Relaxed structures: Sc3Ga2AlN6

Biaxial strain was applied to Sc3Ga2AlN6 in the (100) plane. Positive strain is tensile. Indices refer to the conventional cell of the ordered crystal (Cm). The atoms and the rest of the lattice relaxed, so that the only stress is the imposed one.

Sc3Ga2AlN6 (Cm), relaxed in PBE:
{"group": "Cm", "cell": {"a": 11.749, "b": 3.375, "c": 7.824, "beta": 99.57}, "sites": [["Al", "2a", 0.4461, 0, 0.8931], ["Ga", "2a", 0.0584, 0, 0.6164], ["Ga", "2a", 0.2208, 0.5, 0.9436], ["N", "2a", 0.0023, 0.5, 0.1325], ["N", "2a", 0.0756, 0.5, 0.7601], ["N", "2a", 0.1905, 0, 0.479], ["N", "2a", 0.2272, 0, 0.0787], ["N", "2a", 0.364, 0.5, 0.8332], ["N", "2a", 0.4191, 0.5, 0.4343], ["Sc", "2a", 0.093, 0, 0.2244], ["Sc", "2a", 0.28, 0.5, 0.5753], ["Sc", "2a", 0.3729, 0, 0.2794]]}

Sc3Ga2AlN6 (Cm), -0.8% biaxial strain in the (100) plane, relaxed in PBE:
{"group": "Cm", "cell": {"a": 11.831, "b": 3.348, "c": 7.761, "beta": 99.51}, "sites": [["Al", "2a", 0.4459, 0, 0.8925], ["Ga", "2a", 0.0581, 0, 0.6163], ["Ga", "2a", 0.2203, 0.5, 0.9429], ["N", "2a", 0.0029, 0.5, 0.1325], ["N", "2a", 0.0752, 0.5, 0.761], ["N", "2a", 0.1897, 0, 0.4799], ["N", "2a", 0.2277, 0, 0.0793], ["N", "2a", 0.3634, 0.5, 0.8333], ["N", "2a", 0.4191, 0.5, 0.435], ["Sc", "2a", 0.094, 0, 0.2245], ["Sc", "2a", 0.2801, 0.5, 0.5748], ["Sc", "2a", 0.3736, 0, 0.278]]}

Sc3Ga2AlN6 (Cm), +0.8% biaxial strain in the (100) plane, relaxed in PBE:
{"group": "Cm", "cell": {"a": 11.69, "b": 3.402, "c": 7.887, "beta": 99.83}, "sites": [["Al", "2a", 0.4463, 0, 0.8935], ["Ga", "2a", 0.0585, 0, 0.6166], ["Ga", "2a", 0.2212, 0.5, 0.944], ["N", "2a", 0.0022, 0.5, 0.1327], ["N", "2a", 0.0756, 0.5, 0.7596], ["N", "2a", 0.1907, 0, 0.479], ["N", "2a", 0.227, 0, 0.0783], ["N", "2a", 0.3643, 0.5, 0.8332], ["N", "2a", 0.4187, 0.5, 0.4336], ["Sc", "2a", 0.0927, 0, 0.224], ["Sc", "2a", 0.2798, 0.5, 0.5752], ["Sc", "2a", 0.3729, 0, 0.2803]]}

Sc3Ga2AlN6 (Cm), +1.6% biaxial strain in the (100) plane, relaxed in PBE:
{"group": "Cm", "cell": {"a": 11.647, "b": 3.429, "c": 7.949, "beta": 100.26}, "sites": [["Al", "2a", 0.4464, 0, 0.8939], ["Ga", "2a", 0.0586, 0, 0.6169], ["Ga", "2a", 0.2216, 0.5, 0.9442], ["N", "2a", 0.0024, 0.5, 0.133], ["N", "2a", 0.0751, 0.5, 0.7593], ["N", "2a", 0.1905, 0, 0.4796], ["N", "2a", 0.2269, 0, 0.0781], ["N", "2a", 0.3644, 0.5, 0.8334], ["N", "2a", 0.418, 0.5, 0.4329], ["Sc", "2a", 0.0929, 0, 0.2233], ["Sc", "2a", 0.2798, 0.5, 0.5748], ["Sc", "2a", 0.3734, 0, 0.2808]]}

Sc3Ga2AlN6 (Cm), +1.6% biaxial strain in the (100) plane, other dimensions held, relaxed in PBE:
{"group": "Cm", "cell": {"a": 11.754, "b": 3.429, "c": 7.949, "beta": 99.72}, "sites": [["Al", "2a", 0.4461, 0, 0.894], ["Ga", "2a", 0.0582, 0, 0.6165], ["Ga", "2a", 0.2212, 0.5, 0.9439], ["N", "2a", 0.0028, 0.5, 0.1327], ["N", "2a", 0.0751, 0.5, 0.7599], ["N", "2a", 0.1903, 0, 0.4795], ["N", "2a", 0.2277, 0, 0.0789], ["N", "2a", 0.3638, 0.5, 0.8329], ["N", "2a", 0.4182, 0.5, 0.4334], ["Sc", "2a", 0.0934, 0, 0.2234], ["Sc", "2a", 0.2795, 0.5, 0.5748], ["Sc", "2a", 0.3737, 0, 0.2803]]}
